Relaxed structures: FeAl2B2

In FeAl2B2, every Fe atom was replaced by Mn, Ni, Ru or Os. Each began in the structure of FeAl2B2, and the atoms and the lattice relaxed within its symmetry.

FeAl2B2 (P4/mbm), spin-polarized, relaxed in optB86b-vdW (VASP):
{"group": "P4/mbm", "cell": {"a": 5.52, "c": 3.146}, "sites": [["Al", "4h", 0.1855, 0.6855, 0.5], ["B", "4g", 0.1091, 0.3909, 0], ["Fe", "2a", 0, 0, 0]]}

FeAl2B2 (P4/mbm), spin-polarized, relaxed in HSE06 (our DFT code) (doubtful):
{"group": "P4/mbm", "cell": {"a": 5.516, "c": 3.189}, "sites": [["Al", "4h", 0.183, 0.683, 0.5], ["B", "4g", 0.1112, 0.3888, 0], ["Fe", "2a", 0, 0, 0]]}

MnAl2B2 (P4/mbm), spin-polarized, relaxed in PBEsol (our DFT code):
{"group": "P4/mbm", "cell": {"a": 5.558, "c": 3.118}, "sites": [["Al", "4h", 0.1854, 0.6854, 0.5], ["B", "4g", 0.1094, 0.3906, 0], ["Mn", "2a", 0, 0, 0]]}

MnAl2B2 (P4/mbm), spin-polarized, relaxed in optB86b-vdW (VASP):
{"group": "P4/mbm", "cell": {"a": 5.59, "c": 3.126}, "sites": [["Al", "4h", 0.1864, 0.6864, 0.5], ["B", "4g", 0.1083, 0.3917, 0], ["Mn", "2a", 0, 0, 0]]}

MnAl2B2 (P4/mbm), spin-polarized, relaxed in HSE06 (our DFT code) (doubtful):
{"group": "P4/mbm", "cell": {"a": 5.567, "c": 3.337}, "sites": [["Al", "4h", 0.1831, 0.6831, 0.5], ["B", "4g", 0.1115, 0.3885, 0], ["Mn", "2a", 0, 0, 0]]}

NiAl2B2 (P4/mbm), relaxed in PBEsol (our DFT code):
{"group": "P4/mbm", "cell": {"a": 5.411, "c": 3.289}, "sites": [["Al", "4h", 0.1823, 0.6823, 0.5], ["B", "4g", 0.1142, 0.3858, 0], ["Ni", "2a", 0, 0, 0]]}

NiAl2B2 (P4/mbm), relaxed in optB86b-vdW (VASP):
{"group": "P4/mbm", "cell": {"a": 5.45, "c": 3.293}, "sites": [["Al", "4h", 0.1833, 0.6833, 0.5], ["B", "4g", 0.113, 0.387, 0], ["Ni", "2a", 0, 0, 0]]}

NiAl2B2 (P4/mbm), relaxed in HSE06 (our DFT code):
{"group": "P4/mbm", "cell": {"a": 5.404, "c": 3.299}, "sites": [["Al", "4h", 0.1819, 0.6819, 0.5], ["B", "4g", 0.1152, 0.3848, 0], ["Ni", "2a", 0, 0, 0]]}

RuAl2B2 (P4/mbm), relaxed in PBEsol (our DFT code):
{"group": "P4/mbm", "cell": {"a": 5.697, "c": 3.162}, "sites": [["Al", "4h", 0.181, 0.681, 0.5], ["B", "4g", 0.1051, 0.3949, 0], ["Ru", "2a", 0, 0, 0]]}

RuAl2B2 (P4/mbm), relaxed in optB86b-vdW (VASP):
{"group": "P4/mbm", "cell": {"a": 5.728, "c": 3.174}, "sites": [["Al", "4h", 0.1813, 0.6813, 0.5], ["B", "4g", 0.1042, 0.3958, 0], ["Ru", "2a", 0, 0, 0]]}

RuAl2B2 (P4/mbm), relaxed in HSE06 (our DFT code):
{"group": "P4/mbm", "cell": {"a": 5.699, "c": 3.15}, "sites": [["Al", "4h", 0.1806, 0.6806, 0.5], ["B", "4g", 0.1037, 0.3963, 0], ["Ru", "2a", 0, 0, 0]]}

OsAl2B2 (P4/mbm), relaxed in PBEsol (our DFT code):
{"group": "P4/mbm", "cell": {"a": 5.723, "c": 3.161}, "sites": [["Al", "4h", 0.179, 0.679, 0.5], ["B", "4g", 0.1067, 0.3933, 0], ["Os", "2a", 0, 0, 0]]}

OsAl2B2 (P4/mbm), relaxed in optB86b-vdW (VASP):
{"group": "P4/mbm", "cell": {"a": 5.753, "c": 3.175}, "sites": [["Al", "4h", 0.1793, 0.6793, 0.5], ["B", "4g", 0.1057, 0.3943, 0], ["Os", "2a", 0, 0, 0]]}

OsAl2B2 (P4/mbm), relaxed in HSE06 (our DFT code):
{"group": "P4/mbm", "cell": {"a": 5.722, "c": 3.156}, "sites": [["Al", "4h", 0.1783, 0.6783, 0.5], ["B", "4g", 0.1052, 0.3948, 0], ["Os", "2a", 0, 0, 0]]}

OsAl2B2 (P4/mbm), held on the lattice of FeAl2B2, relaxed in r2SCAN (our DFT code):
{"group": "P4/mbm", "cell": {"a": 5.497, "c": 3.143}, "sites": [["Al", "4h", 0.1779, 0.6779, 0.5], ["B", "4g", 0.1075, 0.3925, 0], ["Os", "2a", 0, 0, 0]]}

OsAl2B2 (P4/mbm), held on the lattice of FeAl2B2, relaxed in PBEsol (our DFT code):
{"group": "P4/mbm", "cell": {"a": 5.49, "c": 3.135}, "sites": [["Al", "4h", 0.1776, 0.6776, 0.5], ["B", "4g", 0.1082, 0.3918, 0], ["Os", "2a", 0, 0, 0]]}

OsAl2B2 (P4/mbm), held on the lattice of FeAl2B2, relaxed in optB86b-vdW (VASP):
{"group": "P4/mbm", "cell": {"a": 5.52, "c": 3.146}, "sites": [["Al", "4h", 0.1778, 0.6778, 0.5], ["B", "4g", 0.1074, 0.3926, 0], ["Os", "2a", 0, 0, 0]]}

OsAl2B2 (P4/mbm), held on the lattice of FeAl2B2, relaxed in HSE06 (our DFT code):
{"group": "P4/mbm", "cell": {"a": 5.516, "c": 3.19}, "sites": [["Al", "4h", 0.1777, 0.6777, 0.5], ["B", "4g", 0.1068, 0.3932, 0], ["Os", "2a", 0, 0, 0]]}
